Computed properties of YAu8Al2 (C2/m)

The starting structure is a calculated one from the Alexandria database (agm005968116).

We optimised the atoms and lattice with plane-wave r2SCAN in our DFT code, keeping the symmetry. For comparison we relaxed it with PBEsol (our DFT code) and the machine-learned potential PET-OMAD-S.

Computing times, on virtual CPUs of a shared AMD EPYC server
Method | k-points | One run
r2SCAN (our DFT code) | 7×7×5 | 72 s on 2 CPUs
r2SCAN (VASP) | 7×7×5 | not given
PBEsol (our DFT code) | 7×7×5 | 75 s on 1 CPU
r2SCAN+D3(BJ)-ATM (our DFT code) | 7×7×5 | 88 s on 1 CPU
HSE06 (our DFT code) | 7×7×5 | 54 s on 12 CPUs
PET-OMAD-S | n/a | under 1 s on 1 CPU
One run is the wall time to compute the 11-atom cell from scratch, at fixed geometry with those k-points, plus any analysis of its bands, orbitals and charges, which differs between methods.

The density of states is a broadened average over interpolated bands, and can be 20% or more from the value at the Fermi level itself.

Property | Method and value
Formation energy (eV/atom) | r2SCAN gives −0.432, PBEsol gives −0.436, PET-OMAD-S gives −0.428
Volume per atom (Å³) | r2SCAN gives 18.24, PBEsol gives 17.69, PET-OMAD-S gives 17.62
Bulk modulus (GPa) | PBEsol gives 127, PET-OMAD-S gives 117
Density of states within 0.4 eV of E_F (states/eV per atom) | r2SCAN gives 0.28, PBEsol gives 0.29
Highest phonon at Γ (cm⁻¹) | PBEsol gives 266, PET-OMAD-S gives 270

It has no band gap in r2SCAN. It has none in HSE06 either.

At 0 K, PBEsol finds no imaginary vibration at the zone centre.

The crystal is monoclinic (C2/m). Its primitive cell in extended XYZ format, in Å:
11
Lattice="7.0242 -2.1093 -0.0442 7.0242 2.1093 -0.0442 -3.4813 0 6.7944" pbc="T T T"
Al 2.893 0 1.984
Al 7.674 0 4.722
Y 0 0 0
Au -0.218 0 3.194
Au 10.785 0 3.512
Au -0.518 0 6.069
Au 11.085 0 0.637
Au 2.233 0 4.772
Au 8.334 0 1.934
Au 5.53 0 1.749
Au 5.037 0 4.957